Relaxed structures: GdTaO4

The amount of Re in GdTaO4 was varied, by putting it in place of one Ta atom in cells of 48 and 24 atoms. In each cell the atoms and the lattice relaxed.

Re substituting for Ta in GdTaO4 (C2/c), 12.5% Re, spin-polarized, relaxed in PBEsol:
{"group": "C2", "cell": {"a": 15.545, "b": 11.01, "c": 7.762, "beta": 116.4}, "sites": [["Gd", "2a", 0, 0.8204, 0], ["Gd", "2b", 0, 0.3215, 0.5], ["Gd", "4c", 0.1238, 0.5543, 0.8751], ["Gd", "4c", 0.1251, 0.0544, 0.3754], ["Gd", "4c", 0.248, 0.3199, 0.2485], ["O", "4c", 0.0024, 0.2187, 0.2326], ["O", "4c", 0.0037, 0.7186, 0.735], ["O", "4c", 0.0253, 0.9785, 0.8197], ["O", "4c", 0.0255, 0.4792, 0.3249], ["O", "4c", 0.0963, 0.3961, 0.0512], ["O", "4c", 0.1003, 0.8967, 0.5554], ["O", "4c", 0.1201, 0.1563, 0.6385], ["O", "4c", 0.1213, 0.6576, 0.1404], ["O", "4c", 0.1276, 0.1577, 0.1087], ["O", "4c", 0.1297, 0.657, 0.6116], ["O", "4c", 0.1504, 0.8976, 0.1946], ["O", "4c", 0.1504, 0.3966, 0.6961], ["O", "4c", 0.2246, 0.4782, 0.4291], ["O", "4c", 0.2257, 0.9781, 0.929], ["O", "4c", 0.2454, 0.2182, 0.5143], ["O", "4c", 0.2466, 0.7178, 0.0154], ["Re", "2a", 0, 0.2801, 0], ["Ta", "2b", 0, 0.7869, 0.5], ["Ta", "4c", 0.125, 0.5893, 0.3758], ["Ta", "4c", 0.1257, 0.0885, 0.8747], ["Ta", "4c", 0.2499, 0.7862, 0.2498]]}

Re substituting for Ta in GdTaO4 (C2/c), 12.5% Re, spin-polarized, relaxed in r2SCAN:
{"group": "C2", "cell": {"a": 15.65, "b": 11.087, "c": 7.777, "beta": 116.21}, "sites": [["Gd", "2a", 0, 0.8198, 0], ["Gd", "2b", 0, 0.3209, 0.5], ["Gd", "4c", 0.1239, 0.5549, 0.8752], ["Gd", "4c", 0.1251, 0.0551, 0.3752], ["Gd", "4c", 0.2481, 0.3194, 0.2485], ["O", "4c", 0.0034, 0.2191, 0.2315], ["O", "4c", 0.0048, 0.7192, 0.7338], ["O", "4c", 0.0256, 0.9794, 0.8199], ["O", "4c", 0.0257, 0.4801, 0.3243], ["O", "4c", 0.0966, 0.3954, 0.0525], ["O", "4c", 0.1, 0.8956, 0.5552], ["O", "4c", 0.1189, 0.1555, 0.6394], ["O", "4c", 0.1204, 0.6569, 0.1416], ["O", "4c", 0.1286, 0.1571, 0.1077], ["O", "4c", 0.1308, 0.6561, 0.6104], ["O", "4c", 0.1505, 0.8965, 0.1946], ["O", "4c", 0.1506, 0.3956, 0.6959], ["O", "4c", 0.2245, 0.4793, 0.4295], ["O", "4c", 0.2253, 0.9792, 0.9293], ["O", "4c", 0.2443, 0.2191, 0.5154], ["O", "4c", 0.2457, 0.7185, 0.0167], ["Re", "2a", 0, 0.2818, 0], ["Ta", "2b", 0, 0.7881, 0.5], ["Ta", "4c", 0.125, 0.5878, 0.3758], ["Ta", "4c", 0.1256, 0.0874, 0.8747], ["Ta", "4c", 0.2498, 0.7876, 0.2499]]}

Re substituting for Ta in GdTaO4 (C2/c), 12.5% Re, spin-polarized, relaxed in HSE06:
{"group": "C2", "cell": {"a": 15.608, "b": 11.094, "c": 7.788, "beta": 116.16}, "sites": [["Gd", "2a", 0, 0.8204, 0], ["Gd", "2b", 0, 0.3215, 0.5], ["Gd", "4c", 0.1238, 0.5541, 0.8754], ["Gd", "4c", 0.125, 0.0545, 0.3752], ["Gd", "4c", 0.2479, 0.3201, 0.2483], ["O", "4c", 0.0028, 0.2191, 0.231], ["O", "4c", 0.004, 0.7191, 0.7335], ["O", "4c", 0.026, 0.9804, 0.8205], ["O", "4c", 0.026, 0.481, 0.3251], ["O", "4c", 0.0962, 0.3944, 0.0519], ["O", "4c", 0.0996, 0.8946, 0.5545], ["O", "4c", 0.1197, 0.1556, 0.6398], ["O", "4c", 0.1211, 0.6569, 0.142], ["O", "4c", 0.1277, 0.1573, 0.1072], ["O", "4c", 0.1301, 0.6561, 0.6101], ["O", "4c", 0.1508, 0.8955, 0.1953], ["O", "4c", 0.1509, 0.3946, 0.6965], ["O", "4c", 0.2242, 0.4803, 0.4291], ["O", "4c", 0.225, 0.9802, 0.9287], ["O", "4c", 0.2451, 0.219, 0.5158], ["O", "4c", 0.2465, 0.7184, 0.0171], ["Re", "2a", 0, 0.2805, 0], ["Ta", "2b", 0, 0.7869, 0.5], ["Ta", "4c", 0.125, 0.589, 0.376], ["Ta", "4c", 0.1255, 0.0887, 0.8748], ["Ta", "4c", 0.2498, 0.7864, 0.2499]]}

Re substituting for Ta in GdTaO4 (C2/c), 25% Re, spin-polarized, relaxed in PBEsol (doubtful):
24
Lattice="0.2385 -5.504 3.8767 0.2385 5.504 3.8767 -6.959 0 -0.0032" pbc="T T T"
O -2.513 -0.325 0.828
Re -4.29 1.02 0.967
O -6.067 -0.325 1.106
O -4.553 -2.289 2.526
O -1.056 3.199 2.541
O -4.153 0.347 2.753
Gd -2.446 -1.473 2.92
Ta -5.921 -1.08 2.905
Gd -5.895 4.031 2.892
O -0.736 0.333 3.053
O -0.326 -2.305 3.274
O -3.788 3.215 3.286
O -2.727 -3.21 4.495
O -6.169 2.31 4.493
O -5.738 -0.333 4.699
Gd -0.572 -4.047 4.846
Ta -0.572 1.082 4.846
Gd -4.051 1.481 4.844
O -2.365 -0.333 4.989
O -5.375 -3.21 5.192
O -1.933 2.31 5.195
O -0.407 0.333 6.638
Ta -2.182 -1.08 6.783
O -3.95 0.347 6.935

Re substituting for Ta in GdTaO4 (C2/c), 25% Re, spin-polarized, relaxed in r2SCAN:
24
Lattice="0.2417 -5.5409 3.8842 0.2417 5.5409 3.8842 -7.0178 0 -0.0054" pbc="T T T"
O -2.52 -0.335 0.813
Re -4.326 1.045 0.968
O -6.131 -0.335 1.123
O -4.594 -2.296 2.535
O -1.067 3.233 2.552
O -4.175 0.352 2.742
Gd -2.465 -1.476 2.924
Ta -5.968 -1.1 2.908
Gd -5.945 4.065 2.896
O -0.753 0.344 3.076
O -0.325 -2.308 3.273
O -3.816 3.245 3.285
O -2.745 -3.238 4.509
O -6.222 2.314 4.502
O -5.772 -0.344 4.69
Gd -0.575 -4.079 4.855
Ta -0.575 1.105 4.855
Gd -4.084 1.484 4.852
O -2.396 -0.344 5.014
O -5.423 -3.238 5.195
O -1.946 2.314 5.202
O -0.397 0.344 6.634
Ta -2.2 -1.1 6.796
O -3.993 0.352 6.962

Re substituting for Ta in GdTaO4 (C2/c), 25% Re, spin-polarized, relaxed in HSE06:
24
Lattice="0.2486 -5.5439 3.8887 0.2486 5.5439 3.8887 -7.0027 0 -0.0187" pbc="T T T"
O -2.527 -0.333 0.813
Re -4.315 1.032 0.96
O -6.102 -0.333 1.108
O -4.583 -2.287 2.526
O -1.064 3.246 2.552
O -4.17 0.351 2.735
Gd -2.455 -1.486 2.925
Ta -5.949 -1.087 2.898
Gd -5.925 4.058 2.885
O -0.734 0.343 3.074
O -0.314 -2.298 3.277
O -3.797 3.257 3.284
O -2.736 -3.252 4.509
O -6.204 2.304 4.492
O -5.76 -0.343 4.686
Gd -4.066 1.492 4.849
Gd -0.565 -4.073 4.859
Ta -0.565 1.092 4.859
O -2.372 -0.343 5.012
O -5.396 -3.252 5.19
O -1.928 2.304 5.206
O -0.395 0.343 6.643
Ta -2.182 -1.087 6.8
O -3.962 0.351 6.963
